Trigonal In8Te2Se3S3 from first principles

In8Te2Se3S3 was modelled from Ga8Te2Se3S3 (P3m1; itself made from GaSe by substitution) by replacing Ga by In.

We optimised the atoms and lattice with plane-wave PBE+D3(BJ), keeping the symmetry. We then ran the hybrid HSEsol on the result.

Computing times, on virtual CPUs of a shared Intel Xeon (Granite Rapids) server
Method | k-points | One run
PBE+D3(BJ) | 7×7×1 | 3.8 min on 1 CPU
r2SCAN+rVV10 | 7×7×1 | 1.8 min on 1 CPU
HSEsol | 4×4×1 | 6.7 min on 2 CPUs
One run is the wall time to compute the 16-atom cell from scratch, at fixed geometry with those k-points, plus any analysis of its bands, orbitals and charges, which differs between methods.

Spin-orbit coupling is left out of the properties listed below, though the crystal holds Te. The formation energy's elemental references include the S8 molecule.

data_In8Te2Se3S3
_symmetry_space_group_name_H-M 'P3m1'
_symmetry_Int_Tables_number 156
_cell_length_a 4.058
_cell_length_b 4.058
_cell_length_c 33.031
_cell_angle_alpha 90
_cell_angle_beta 90
_cell_angle_gamma 120
loop_
_atom_site_label
_atom_site_fract_x
_atom_site_fract_y
_atom_site_fract_z
S1 0 0 0.0885
S2 0.6667 0.3333 0.1725
S3 0.6667 0.3333 0.665
In1 0.3333 0.6667 0.056
In2 0.3333 0.6667 0.4554
In3 0 0 0.2049
In4 0 0 0.2897
In5 0.3333 0.6667 0.54
In6 0.3333 0.6667 0.9715
In7 0 0 0.6975
In8 0 0 0.7819
Se1 0 0 0.417
Se2 0.6667 0.3333 0.3282
Se3 0 0 0.5784
Te1 0 0 0.9249
Te2 0.6667 0.3333 0.8287

Property | Method and value
Band gap (eV) | PBE+D3(BJ) gives 0.24, HSEsol gives 0.83
Formation energy (eV/atom) | PBE+D3(BJ) gives −0.448
Volume per atom (Å³) | PBE+D3(BJ) gives 29.44

The PBE+D3(BJ) gap is so narrow that the bands may be crossed or inverted. r2SCAN+rVV10 in a DFT program disagrees on the formation energy, giving −0.607 eV/atom.

At 0 K, PBE+D3(BJ) finds no imaginary vibration at the zone centre.